Relaxed structures: Ta3MoN4

In Ta3MoN4, one N atom in 16 (next to 1 Mo and 5 Ta) was replaced by B, C or As. All runs used one cell of 32 atoms, in which the atoms and the lattice relaxed.

Ta3MoN4 (P2/m), relaxed in r2SCAN:
{"group": "P2/m", "cell": {"a": 4.985, "b": 2.906, "c": 5.826, "beta": 90.17}, "sites": [["Mo", "1a", 0, 0, 0], ["N", "2m", 0.3365, 0, 0.7501], ["N", "2n", 0.1655, 0.5, 0.2508], ["Ta", "1c", 0, 0, 0.5], ["Ta", "1e", 0.5, 0.5, 0], ["Ta", "1h", 0.5, 0.5, 0.5]]}

B substituting for N (next to 1 Mo and 5 Ta) in Ta3MoN4 (P2/m), 1 in 16, relaxed in r2SCAN:
32
Lattice="-5.0172 5.8367 0.0026 -5.0172 -5.8367 0.0026 5.014 0 5.8244" pbc="T T T"
Ta -2.495 -1.477 0.005
Mo -5.012 0 0.002
Ta -2.495 1.477 0.005
N -1.704 0 1.434
N -4.191 -4.371 1.473
N -1.666 -2.923 1.458
N -4.185 -1.451 1.455
N -6.723 0 1.479
N -4.185 1.451 1.455
N -1.666 2.923 1.458
N -4.191 4.371 1.473
Ta -2.497 -4.37 2.913
Ta -5.019 -2.911 2.92
Ta -2.51 -1.456 2.915
Ta -5.017 0 2.923
Ta -0.026 0 2.9
Ta -2.51 1.456 2.915
Ta -5.019 2.911 2.92
Ta -2.497 4.37 2.913
N -0.812 -4.368 4.372
N -3.332 -2.894 4.374
N -0.853 -1.473 4.361
N -3.34 0 4.365
B 1.647 0 4.383
N -0.853 1.473 4.361
N -3.332 2.894 4.374
N -0.812 4.368 4.372
Mo 0.003 -2.908 5.825
Ta -2.523 -1.445 5.827
Mo -5.009 0 5.822
Ta -2.523 1.445 5.827
Mo 0.003 2.908 5.825

B substituting for N (next to 1 Mo and 5 Ta) in Ta3MoN4 (P2/m), 1 in 16, relaxed in PBEsol:
32
Lattice="-4.9937 5.7977 0.0008 -4.9937 -5.7977 0.0008 4.9927 0 5.802" pbc="T T T"
Ta -2.482 -1.469 0.007
Mo -4.995 0 0.004
Ta -2.482 1.469 0.007
N -1.649 -2.903 1.448
N -4.167 -1.442 1.441
N -1.689 0 1.427
N -4.167 1.442 1.441
N -1.649 2.903 1.448
N -4.171 -4.343 1.453
N -6.687 0 1.468
N -4.171 4.343 1.453
Ta -2.485 -4.336 2.896
Ta -4.992 -2.896 2.906
Ta -2.499 -1.446 2.903
Ta -4.995 0 2.908
Ta -0.026 0 2.883
Ta -2.499 1.446 2.903
Ta -4.992 2.896 2.906
Ta -2.485 4.336 2.896
N -0.809 -4.339 4.361
N -3.322 -2.878 4.36
N -0.841 -1.46 4.352
N -3.332 0 4.354
B 1.637 0 4.367
N -0.841 1.46 4.352
N -3.322 2.878 4.36
N -0.809 4.339 4.361
Mo 0.003 -2.89 5.799
Ta -2.503 -1.437 5.802
Mo -4.992 0 5.794
Ta -2.503 1.437 5.802
Mo 0.003 2.89 5.799

C substituting for N (next to 1 Mo and 5 Ta) in Ta3MoN4 (P2/m), 1 in 16, relaxed in r2SCAN:
32
Lattice="-5.0009 5.8247 0.0039 -5.0009 -5.8247 0.0039 4.9962 0 5.8164" pbc="T T T"
Mo -4.996 -2.908 0.004
Ta -7.508 -1.45 0.007
Ta -7.508 1.45 0.007
Mo -4.996 2.908 0.004
N -1.694 0 1.442
N -4.176 -4.369 1.471
N -1.671 -2.914 1.456
N -4.174 -1.452 1.458
N -6.693 0 1.471
N -4.174 1.452 1.458
N -1.671 2.914 1.456
N -4.176 4.369 1.471
Ta -2.502 -4.372 2.92
Ta -5.004 -2.907 2.914
Ta -2.501 -1.456 2.91
Ta -5.002 0 2.917
Ta -0.007 0 2.912
Ta -2.501 1.456 2.91
Ta -5.004 2.907 2.914
Ta -2.502 4.372 2.92
N -0.819 -4.363 4.364
N -3.322 -2.896 4.367
N -0.842 -1.465 4.36
N -3.323 0 4.363
C 1.661 0 4.37
N -0.842 1.465 4.36
N -3.322 2.896 4.367
N -0.819 4.363 4.364
Ta 2.495 -1.457 5.813
Mo -4.998 0 5.822
Mo 0.005 0 5.813
Ta 2.495 1.457 5.813

C substituting for N (next to 1 Mo and 5 Ta) in Ta3MoN4 (P2/m), 1 in 16, relaxed in PBEsol:
32
Lattice="-4.9805 5.7867 0.0021 -4.9805 -5.7867 0.0021 4.978 0 5.7907" pbc="T T T"
Ta -7.473 -1.441 0.004
Ta -7.473 1.441 0.004
N -1.656 -2.895 1.446
N -4.158 -1.442 1.442
N -1.68 0 1.433
N -4.158 1.442 1.442
N -1.656 2.895 1.446
N -4.159 -4.34 1.451
N -6.659 0 1.46
N -4.159 4.34 1.451
Ta -2.491 -4.341 2.904
Ta -4.981 -2.891 2.899
Ta -2.491 -1.446 2.896
Ta -4.981 0 2.901
Ta -0.006 0 2.896
Ta -2.491 1.446 2.896
Ta -4.981 2.891 2.899
Ta -2.491 4.341 2.904
N -0.814 -4.335 4.35
N -0.833 -1.454 4.346
N -3.317 0 4.347
N -0.833 1.454 4.346
N -0.814 4.335 4.35
N -3.315 -2.878 4.351
C 1.649 0 4.354
N -3.315 2.878 4.351
Mo 0 -2.889 5.792
Ta 2.489 -1.449 5.788
Mo -4.98 0 5.792
Mo 0.003 0 5.786
Ta 2.489 1.449 5.788
Mo 0 2.889 5.792

As substituting for N (next to 1 Mo and 5 Ta) in Ta3MoN4 (P2/m), 1 in 16, relaxed in r2SCAN:
32
Lattice="-5.1219 5.9191 0.0167 -5.1219 -5.9191 0.0167 5.1022 0 5.8314" pbc="T T T"
Ta -2.261 -1.613 0.049
Ta -7.641 -1.43 0.026
Ta -7.641 1.43 0.026
Ta -2.261 1.613 0.049
Mo -5.428 0 0.063
N -4.277 -4.431 1.421
N -1.743 0 1.449
N -4.277 4.431 1.421
N -1.69 -2.994 1.531
N -4.311 -1.503 1.469
N -4.311 1.503 1.469
N -1.69 2.994 1.531
N -6.927 0 1.613
Ta -0.075 0 2.805
Ta -2.605 -4.33 2.89
Ta -5.056 -2.992 2.946
Ta -2.644 -1.458 2.942
Ta -5.064 0 2.905
Ta -2.644 1.458 2.942
Ta -5.056 2.992 2.946
Ta -2.605 4.33 2.89
N -0.814 -4.412 4.313
N -0.912 -1.469 4.347
N -0.912 1.469 4.347
N -0.814 4.412 4.313
N -3.437 0 4.416
N -3.392 -2.915 4.461
As 1.629 0 4.533
N -3.392 2.915 4.461
Mo -0.086 -2.941 5.832
Mo -5.187 0 5.802
Mo -0.086 2.941 5.832

As substituting for N (next to 1 Mo and 5 Ta) in Ta3MoN4 (P2/m), 1 in 16, relaxed in PBEsol:
32
Lattice="-5.0378 5.8569 0.0023 -5.0378 -5.8569 0.0023 5.035 0 5.8662" pbc="T T T"
Ta -2.38 -1.597 0.066
Mo -5.21 0 0.091
Ta -2.38 1.597 0.066
N -4.211 -4.375 1.449
N -1.735 0 1.42
N -4.211 4.375 1.449
N -1.636 -2.952 1.482
N -4.205 -1.475 1.475
N -6.786 0 1.528
N -4.205 1.475 1.475
N -1.636 2.952 1.482
Ta -0.111 0 2.81
Ta -2.472 -4.294 2.87
Ta 0.02 -2.911 2.946
Ta -2.542 -1.446 2.946
Ta -5.042 0 2.937
Ta -2.542 1.446 2.946
Ta 0.02 2.911 2.946
Ta -2.472 4.294 2.87
N -0.8 -4.369 4.397
N -3.342 -2.887 4.417
N -0.867 -1.465 4.392
N -3.374 0 4.393
N -0.867 1.465 4.392
N -3.342 2.887 4.417
N -0.8 4.369 4.397
As 1.63 0 4.457
Mo -5.052 0 5.84
Mo -0.001 -2.907 5.864
Ta -2.533 -1.422 5.857
Ta -2.533 1.422 5.857
Mo -0.001 2.907 5.864
